Relaxed structures: MoSi2C3

One point defect at a time was put into MoSi2C3: C-on-Si antisite (site 1 of 2); Si-on-Mo antisite; Cu interstitial. The perfect cell has 48 atoms. Its lattice was held, and the atoms relaxed.

MoSi2C3 (P63mc), relaxed in r2SCAN:
{"group": "P6_3mc", "cell": {"a": 3.097, "c": 16.148}, "sites": [["C", "2a", 0, 0, 0.3645], ["C", "2b", "1/3", "2/3", 0.0537], ["C", "2b", "1/3", "2/3", 0.7087], ["Mo", "2a", 0, 0, 0.4962], ["Si", "2b", "1/3", "2/3", 0.1718], ["Si", "2b", "1/3", "2/3", 0.8282]]}

A neutral C-on-Si antisite (site 1 of 2) in MoSi2C3 (P63mc), 48-atom cell, relaxed in r2SCAN:
{"group": "P3m1", "cell": {"a": 6.194, "c": 16.148}, "sites": [["C", "1a", 0, 0, 0.054], ["C", "1a", 0, 0, 0.7206], ["C", "1a", 0, 0, 0.8228], ["C", "1b", "1/3", "2/3", 0.3657], ["C", "1b", "1/3", "2/3", 0.8642], ["C", "1c", "2/3", "1/3", 0.2077], ["C", "1c", "2/3", "1/3", 0.554], ["C", "3d", 0.1654, 0.3307, 0.5567], ["C", "3d", 0.167, 0.334, 0.2081], ["C", "3d", 0.2991, 0.1496, 0.8604], ["C", "3d", 0.3332, 0.1666, 0.3649], ["C", "3d", 0.5002, 0.0004, 0.0509], ["C", "3d", 0.5003, 0.0006, 0.7098], ["Mo", "1b", "1/3", "2/3", 0.499], ["Mo", "1b", "1/3", "2/3", 0.996], ["Mo", "3d", 0.3282, 0.1641, 0.9922], ["Mo", "3d", 0.332, 0.166, 0.4974], ["Si", "1a", 0, 0, 0.1714], ["Si", "1c", "2/3", "1/3", 0.3281], ["Si", "1c", "2/3", "1/3", 0.6724], ["Si", "3d", 0.0032, 0.5016, 0.8286], ["Si", "3d", 0.1655, 0.3311, 0.6754], ["Si", "3d", 0.167, 0.3341, 0.3284], ["Si", "3d", 0.5, 0, 0.1702]]}

A neutral C-on-Si antisite (site 1 of 2) in MoSi2C3 (P63mc), 48-atom cell, relaxed in PBEsol:
{"group": "P3m1", "cell": {"a": 6.173, "c": 16.122}, "sites": [["C", "1a", 0, 0, 0.0536], ["C", "1a", 0, 0, 0.7216], ["C", "1a", 0, 0, 0.8228], ["C", "1b", "1/3", "2/3", 0.3664], ["C", "1b", "1/3", "2/3", 0.8649], ["C", "1c", "2/3", "1/3", 0.2078], ["C", "1c", "2/3", "1/3", 0.5538], ["C", "3d", 0.1655, 0.331, 0.5566], ["C", "3d", 0.167, 0.334, 0.2081], ["C", "3d", 0.2946, 0.1473, 0.8602], ["C", "3d", 0.3332, 0.1666, 0.3656], ["C", "3d", 0.5004, 0.0007, 0.7102], ["C", "3d", 0.5004, 0.0008, 0.0505], ["Mo", "1b", "1/3", "2/3", 0.4984], ["Mo", "1b", "1/3", "2/3", 0.9951], ["Mo", "3d", 0.3282, 0.1641, 0.9915], ["Mo", "3d", 0.332, 0.166, 0.497], ["Si", "1a", 0, 0, 0.1713], ["Si", "1c", "2/3", "1/3", 0.3282], ["Si", "1c", "2/3", "1/3", 0.6725], ["Si", "3d", 0.0021, 0.5011, 0.8293], ["Si", "3d", 0.1653, 0.3305, 0.6755], ["Si", "3d", 0.1671, 0.3341, 0.3285], ["Si", "3d", 0.5, 0.0001, 0.1699]]}

A neutral Si-on-Mo antisite in MoSi2C3 (P63mc), 48-atom cell, relaxed in r2SCAN:
{"group": "P3m1", "cell": {"a": 6.194, "c": 16.148}, "sites": [["C", "1a", 0, 0, 0.3762], ["C", "1a", 0, 0, 0.864], ["C", "1b", "1/3", "2/3", 0.2102], ["C", "1b", "1/3", "2/3", 0.5485], ["C", "1c", "2/3", "1/3", 0.0563], ["C", "1c", "2/3", "1/3", 0.7035], ["C", "3d", 0.0008, 0.5004, 0.366], ["C", "3d", 0.1669, 0.3338, 0.0542], ["C", "3d", 0.1671, 0.3341, 0.707], ["C", "3d", 0.308, 0.154, 0.55], ["C", "3d", 0.3306, 0.1653, 0.212], ["C", "3d", 0.5005, 0.001, 0.8636], ["Mo", "1a", 0, 0, 0.9963], ["Mo", "3d", 0.5009, 0.0019, 0.9966], ["Mo", "3d", 0.5136, 0.0272, 0.4958], ["Si", "1a", 0, 0, 0.4984], ["Si", "1b", "1/3", "2/3", 0.3291], ["Si", "1b", "1/3", "2/3", 0.6675], ["Si", "1c", "2/3", "1/3", 0.1748], ["Si", "1c", "2/3", "1/3", 0.8253], ["Si", "3d", 0.1665, 0.333, 0.1727], ["Si", "3d", 0.1669, 0.3339, 0.8268], ["Si", "3d", 0.329, 0.1645, 0.6686], ["Si", "3d", 0.3325, 0.1662, 0.3316]]}

A neutral Si-on-Mo antisite in MoSi2C3 (P63mc), 48-atom cell, relaxed in PBEsol:
{"group": "P3m1", "cell": {"a": 6.173, "c": 16.122}, "sites": [["C", "1a", 0, 0, 0.3757], ["C", "1a", 0, 0, 0.8647], ["C", "1b", "1/3", "2/3", 0.2102], ["C", "1b", "1/3", "2/3", 0.5493], ["C", "1c", "2/3", "1/3", 0.0561], ["C", "1c", "2/3", "1/3", 0.7036], ["C", "3d", 0.0009, 0.5004, 0.3669], ["C", "3d", 0.1669, 0.3338, 0.0539], ["C", "3d", 0.1669, 0.3339, 0.7072], ["C", "3d", 0.3096, 0.1548, 0.5495], ["C", "3d", 0.3308, 0.1654, 0.2121], ["C", "3d", 0.5005, 0.0011, 0.8642], ["Mo", "1a", 0, 0, 0.9958], ["Mo", "3d", 0.5009, 0.0018, 0.9959], ["Mo", "3d", 0.5111, 0.0221, 0.4959], ["Si", "1a", 0, 0, 0.4965], ["Si", "1b", "1/3", "2/3", 0.3291], ["Si", "1b", "1/3", "2/3", 0.6681], ["Si", "1c", "2/3", "1/3", 0.1746], ["Si", "1c", "2/3", "1/3", 0.8254], ["Si", "3d", 0.1665, 0.333, 0.1726], ["Si", "3d", 0.1669, 0.3337, 0.8271], ["Si", "3d", 0.3294, 0.1647, 0.6684], ["Si", "3d", 0.3324, 0.1662, 0.3315]]}

A neutral Cu interstitial in MoSi2C3 (P63mc), 48-atom cell, relaxed in r2SCAN:
{"group": "P3m1", "cell": {"a": 6.194, "c": 16.148}, "sites": [["C", "1a", 0, 0, 0.0536], ["C", "1a", 0, 0, 0.711], ["C", "1b", "1/3", "2/3", 0.3637], ["C", "1b", "1/3", "2/3", 0.8667], ["C", "1c", "2/3", "1/3", 0.2066], ["C", "1c", "2/3", "1/3", 0.5656], ["C", "3d", 0.0018, 0.5009, 0.7127], ["C", "3d", 0.1673, 0.3345, 0.2058], ["C", "3d", 0.1686, 0.3373, 0.5572], ["C", "3d", 0.3329, 0.1665, 0.8657], ["C", "3d", 0.3437, 0.1718, 0.3617], ["C", "3d", 0.5003, 0.0007, 0.0525], ["Cu", "1a", 0, 0, 0.4013], ["Mo", "1b", "1/3", "2/3", 0.4973], ["Mo", "1b", "1/3", "2/3", 0.9964], ["Mo", "3d", 0.3322, 0.1661, 0.9961], ["Mo", "3d", 0.346, 0.173, 0.5021], ["Si", "1a", 0, 0, 0.17], ["Si", "1a", 0, 0, 0.8294], ["Si", "1c", "2/3", "1/3", 0.3251], ["Si", "1c", "2/3", "1/3", 0.6795], ["Si", "3d", 0.001, 0.5005, 0.8305], ["Si", "3d", 0.1668, 0.3336, 0.6746], ["Si", "3d", 0.174, 0.348, 0.3222], ["Si", "3d", 0.5009, 0.0018, 0.1688]]}

A neutral Cu interstitial in MoSi2C3 (P63mc), 48-atom cell, relaxed in PBEsol:
{"group": "P3m1", "cell": {"a": 6.173, "c": 16.122}, "sites": [["C", "1a", 0, 0, 0.0534], ["C", "1a", 0, 0, 0.7109], ["C", "1b", "1/3", "2/3", 0.365], ["C", "1b", "1/3", "2/3", 0.8673], ["C", "1c", "2/3", "1/3", 0.2068], ["C", "1c", "2/3", "1/3", 0.5661], ["C", "3d", 0.0023, 0.5012, 0.7127], ["C", "3d", 0.1673, 0.3345, 0.206], ["C", "3d", 0.1681, 0.3362, 0.5565], ["C", "3d", 0.3329, 0.1664, 0.8661], ["C", "3d", 0.3443, 0.1721, 0.363], ["C", "3d", 0.5004, 0.0009, 0.0523], ["Cu", "1a", 0, 0, 0.4009], ["Mo", "1b", "1/3", "2/3", 0.4968], ["Mo", "1b", "1/3", "2/3", 0.9959], ["Mo", "3d", 0.3322, 0.1661, 0.9955], ["Mo", "3d", 0.3478, 0.1739, 0.5014], ["Si", "1a", 0, 0, 0.17], ["Si", "1a", 0, 0, 0.8293], ["Si", "1c", "2/3", "1/3", 0.3251], ["Si", "1c", "2/3", "1/3", 0.68], ["Si", "3d", 0.0011, 0.5006, 0.8306], ["Si", "3d", 0.1667, 0.3335, 0.6741], ["Si", "3d", 0.1743, 0.3486, 0.3224], ["Si", "3d", 0.5009, 0.0018, 0.1687]]}
